Relaxed structures: ScZr12Al3

One point defect at a time was put into ScZr12Al3: Al vacancy (site 2 of 2); Zr vacancy (site 1 of 5); Zr vacancy (site 5 of 5). The perfect cell has 32 atoms. Its lattice was held, and the atoms relaxed.

ScZr12Al3 (P4/mmm), relaxed in r2SCAN:
{"group": "P4/mmm", "cell": {"a": 4.422, "c": 17.698}, "sites": [["Al", "1b", 0, 0, 0.5], ["Al", "2g", 0, 0, 0.2541], ["Sc", "1a", 0, 0, 0], ["Zr", "1c", 0.5, 0.5, 0], ["Zr", "1d", 0.5, 0.5, 0.5], ["Zr", "2h", 0.5, 0.5, 0.2564], ["Zr", "4i", 0, 0.5, 0.1319], ["Zr", "4i", 0, 0.5, 0.3777]]}

ScZr12Al3 (P4/mmm), relaxed in PBEsol:
{"group": "P4/mmm", "cell": {"a": 4.366, "c": 17.48}, "sites": [["Al", "1b", 0, 0, 0.5], ["Al", "2g", 0, 0, 0.2535], ["Sc", "1a", 0, 0, 0], ["Zr", "1c", 0.5, 0.5, 0], ["Zr", "1d", 0.5, 0.5, 0.5], ["Zr", "2h", 0.5, 0.5, 0.2553], ["Zr", "4i", 0, 0.5, 0.1309], ["Zr", "4i", 0, 0.5, 0.3774]]}

ScZr12Al3 (P4/mmm), relaxed in r2SCAN+rVV10:
{"group": "P4/mmm", "cell": {"a": 4.408, "c": 17.652}, "sites": [["Al", "1b", 0, 0, 0.5], ["Al", "2g", 0, 0, 0.2541], ["Sc", "1a", 0, 0, 0], ["Zr", "1c", 0.5, 0.5, 0], ["Zr", "1d", 0.5, 0.5, 0.5], ["Zr", "2h", 0.5, 0.5, 0.2563], ["Zr", "4i", 0, 0.5, 0.1319], ["Zr", "4i", 0, 0.5, 0.3777]]}

A neutral Al vacancy (site 2 of 2) in ScZr12Al3 (P4/mmm), 32-atom cell, relaxed in r2SCAN:
{"group": "I4mm", "cell": {"a": 6.254, "c": 35.396}, "sites": [["Al", "2a", 0, 0, 0.2487], ["Al", "2a", 0, 0, 0.373], ["Al", "2a", 0, 0, 0.6276], ["Al", "2a", 0, 0, 0.7494], ["Al", "2a", 0, 0, 0.8729], ["Sc", "2a", 0, 0, 0.0011], ["Sc", "2a", 0, 0, 0.5006], ["Zr", "4b", 0, 0.5, 0.0005], ["Zr", "4b", 0, 0.5, 0.1284], ["Zr", "4b", 0, 0.5, 0.2498], ["Zr", "4b", 0, 0.5, 0.372], ["Zr", "8c", 0.2473, 0.2473, 0.6889], ["Zr", "8c", 0.2497, 0.2497, 0.311], ["Zr", "8c", 0.2497, 0.2497, 0.4341], ["Zr", "8c", 0.2499, 0.2499, 0.5656]]}

A neutral Al vacancy (site 2 of 2) in ScZr12Al3 (P4/mmm), 32-atom cell, relaxed in PBEsol:
{"group": "I4mm", "cell": {"a": 6.174, "c": 34.96}, "sites": [["Al", "2a", 0, 0, 0.2487], ["Al", "2a", 0, 0, 0.3733], ["Al", "2a", 0, 0, 0.6273], ["Al", "2a", 0, 0, 0.749], ["Al", "2a", 0, 0, 0.8732], ["Sc", "2a", 0, 0, 0.0013], ["Sc", "2a", 0, 0, 0.5009], ["Zr", "4b", 0, 0.5, 0.0006], ["Zr", "4b", 0, 0.5, 0.1278], ["Zr", "4b", 0, 0.5, 0.2496], ["Zr", "4b", 0, 0.5, 0.3724], ["Zr", "8c", 0.2488, 0.2488, 0.6883], ["Zr", "8c", 0.2498, 0.2498, 0.9348], ["Zr", "8c", 0.2498, 0.2498, 0.0655], ["Zr", "8c", 0.2498, 0.2498, 0.3111]]}

A neutral Zr vacancy (site 1 of 5) in ScZr12Al3 (P4/mmm), 32-atom cell, relaxed in r2SCAN:
{"group": "I4/mmm", "cell": {"a": 6.254, "c": 35.396}, "sites": [["Al", "4d", 0, 0.5, 0.25], ["Al", "8g", 0, 0.5, 0.1267], ["Sc", "4c", 0, 0.5, 0], ["Zr", "2b", 0, 0, 0.5], ["Zr", "4e", 0, 0, 0.1282], ["Zr", "4e", 0, 0, 0.2498], ["Zr", "4e", 0, 0, 0.3728], ["Zr", "16m", 0.248, 0.248, 0.4333], ["Zr", "16m", 0.25, 0.25, 0.311]]}

A neutral Zr vacancy (site 1 of 5) in ScZr12Al3 (P4/mmm), 32-atom cell, relaxed in PBEsol:
{"group": "I4/mmm", "cell": {"a": 6.174, "c": 34.96}, "sites": [["Al", "4d", 0, 0.5, 0.25], ["Al", "8g", 0, 0.5, 0.1261], ["Sc", "4c", 0, 0.5, 0], ["Zr", "2b", 0, 0, 0.5], ["Zr", "4e", 0, 0, 0.1274], ["Zr", "4e", 0, 0, 0.2497], ["Zr", "4e", 0, 0, 0.3737], ["Zr", "16m", 0.2495, 0.2495, 0.3114], ["Zr", "16m", 0.2497, 0.2497, 0.4344]]}

A neutral Zr vacancy (site 5 of 5) in ScZr12Al3 (P4/mmm), 32-atom cell, relaxed in r2SCAN:
31
Lattice="-4.4222 4.4222 0 -4.4222 -4.4222 0 4.4222 0 17.6978" pbc="T T T"
Sc -4.422 0.006 0.014
Sc -4.422 4.416 0.014
Zr -4.422 -2.211 2.315
Zr -4.422 2.211 2.332
Zr -6.633 0 2.389
Zr -2.211 0 2.389
Al -4.422 0.03 4.512
Al 0 -0.03 4.512
Zr -2.231 -2.211 4.592
Zr -2.191 2.211 4.592
Zr -6.633 0 6.69
Zr -2.211 0 6.69
Zr -4.422 2.211 6.693
Zr -2.241 -2.211 8.804
Al -4.422 0.024 8.842
Al 0 -0.024 8.842
Zr -2.181 2.211 8.804
Zr 0 -2.211 11.017
Zr -2.211 0 10.972
Zr 2.211 0 10.972
Zr 0 2.211 11.028
Zr -2.205 -2.211 13.157
Al -4.422 0 13.182
Al 0 0 13.182
Zr -2.217 2.211 13.157
Zr 0 -2.211 15.343
Zr -2.211 0 15.36
Zr 2.211 0 15.36
Zr 0 2.211 15.354
Zr -2.212 -2.211 17.689
Zr -2.21 2.211 17.689

A neutral Zr vacancy (site 5 of 5) in ScZr12Al3 (P4/mmm), 32-atom cell, relaxed in PBEsol:
31
Lattice="-4.366 4.366 0 -4.366 -4.366 0 4.366 0 17.4801" pbc="T T T"
Sc -4.366 0 0.019
Sc 0 0 0.019
Zr -6.539 2.183 0.001
Zr -2.193 2.183 0.001
Zr -4.366 -2.183 2.279
Zr -6.549 0 2.336
Zr -2.183 0 2.336
Zr -4.366 2.183 2.279
Zr -2.209 -2.183 4.523
Al -4.366 0.024 4.452
Al 0 -0.024 4.452
Zr -2.157 2.183 4.523
Zr -6.549 0 6.599
Zr -2.183 0 6.599
Zr -4.366 2.183 6.601
Zr -2.221 -2.183 8.684
Al -4.366 0.02 8.728
Al 0 -0.02 8.728
Zr -2.145 2.183 8.684
Zr -2.183 0 10.843
Zr 2.183 0 10.843
Zr 0 -2.183 10.89
Zr 0 2.183 10.891
Zr -2.173 -2.183 13.011
Al -4.366 -0.002 13.029
Al 0 0.002 13.029
Zr -2.192 2.183 13.011
Zr 0 -2.183 15.167
Zr -2.183 0 15.19
Zr 2.183 0 15.19
Zr 0 2.183 15.189

A neutral Zr vacancy (site 5 of 5) in ScZr12Al3 (P4/mmm), 32-atom cell, relaxed in r2SCAN+rVV10:
31
Lattice="-4.4083 4.4083 0 -4.4083 -4.4083 0 4.4083 0 17.6521" pbc="T T T"
Sc -4.408 0.008 0.015
Sc -4.408 4.4 0.015
Zr -4.408 -2.204 2.307
Zr -4.408 2.204 2.325
Zr -6.612 0 2.379
Zr -2.204 0 2.379
Al -4.408 0.029 4.501
Al 0 -0.029 4.501
Zr -2.229 -2.204 4.581
Zr -2.18 2.204 4.581
Zr -6.612 0 6.672
Zr -2.204 0 6.672
Zr -4.408 2.204 6.674
Zr -2.238 -2.204 8.778
Al -4.408 0.023 8.818
Al 0 -0.023 8.818
Zr -2.171 2.204 8.778
Zr -2.204 0 10.945
Zr 2.204 0 10.945
Zr 0 -2.204 10.988
Zr 0 2.204 10.999
Zr -2.199 -2.204 13.125
Al -4.408 0.001 13.148
Al 0 -0.001 13.148
Zr -2.21 2.204 13.125
Zr 0 -2.204 15.308
Zr -2.204 0 15.322
Zr 2.204 0 15.322
Zr 0 2.204 15.315
Zr -2.202 -2.204 17.645
Zr 2.202 -2.204 17.645
